Relaxed structures: MnFe2Ni5

One point defect at a time was put into MnFe2Ni5: Fe vacancy; Ni vacancy (site 1 of 4); Mn-on-Ni antisite (site 4 of 4). The perfect cell has 32 atoms. Its lattice was held, and the atoms relaxed.

A neutral Fe vacancy in MnFe2Ni5 (C222), 32-atom cell, spin-polarized, relaxed in PBEsol:
31
Lattice="-4.9228 0 -4.9551 4.9228 0 -4.9551 -4.9228 -7.1189 0" pbc="T T T"
Ni -3.692 -5.339 -8.668
Ni -1.231 -1.78 -8.629
Ni -4.972 -7.117 -7.458
Ni -2.412 -3.562 -7.458
Mn -2.553 -7.004 -7.344
Mn -4.831 -3.675 -7.344
Ni -6.153 -5.362 -6.225
Ni -1.231 -5.316 -6.225
Ni -3.689 -1.79 -6.244
Ni 1.228 -1.77 -6.244
Fe -1.231 -1.78 -6.103
Ni -4.896 -7.106 -4.993
Ni -2.489 -3.573 -4.993
Ni -4.933 -3.553 -4.93
Ni -0.01 -3.552 -4.932
Ni -2.452 -0.007 -4.932
Ni 2.472 -0.006 -4.93
Fe -6.15 -5.339 -3.797
Fe -1.234 -5.339 -3.797
Fe -3.678 -1.766 -3.796
Fe 1.216 -1.793 -3.796
Ni -3.692 -5.339 -3.733
Ni -1.231 -1.78 -3.652
Ni -4.952 -7.107 -2.5
Mn -4.896 -3.559 -2.472
Ni -2.432 -3.571 -2.5
Mn 2.435 0 -2.472
Fe -3.692 -5.339 -1.173
Fe -1.231 -1.78 -1.182
Ni -4.925 -7.118 -0.017
Ni -2.459 -3.561 -0.017

A neutral Ni vacancy (site 1 of 4) in MnFe2Ni5 (C222), 32-atom cell, spin-polarized, relaxed in PBEsol:
31
Lattice="-4.9228 0 -4.9551 4.9228 0 -4.9551 -4.9228 -7.1189 0" pbc="T T T"
Ni -3.691 -5.352 -8.6
Ni -1.232 -1.781 -8.613
Mn -4.904 -3.542 -7.435
Ni -2.446 -3.549 -7.434
Mn 0.042 -3.505 -7.394
Mn 2.419 -0.054 -7.394
Ni -0.004 -0.037 -7.423
Ni -6.154 -5.339 -6.267
Ni -1.231 -5.339 -6.262
Ni -3.692 -1.78 -6.269
Fe -3.695 -5.339 -6.1
Fe -1.197 -1.759 -6.077
Ni -4.911 -7.1 -4.961
Ni -2.46 -7.105 -4.952
Ni -0.003 -7.118 -4.957
Ni -2.458 -3.561 -4.957
Ni -0.002 -3.574 -4.952
Ni -7.381 -7.112 -4.948
Ni -4.926 -3.567 -4.948
Fe 1.231 -1.78 -3.919
Fe -6.154 -5.339 -3.797
Fe -1.231 -5.339 -3.796
Fe -3.692 -1.78 -3.849
Ni -1.23 -1.779 -3.657
Ni -3.693 -5.326 -3.645
Ni -2.457 -3.523 -2.468
Ni -0.015 -0.01 -2.479
Mn 2.442 -0.017 -2.48
Fe -3.69 -5.34 -1.145
Fe -1.264 -1.801 -1.122
Ni -2.473 -3.578 -0.006
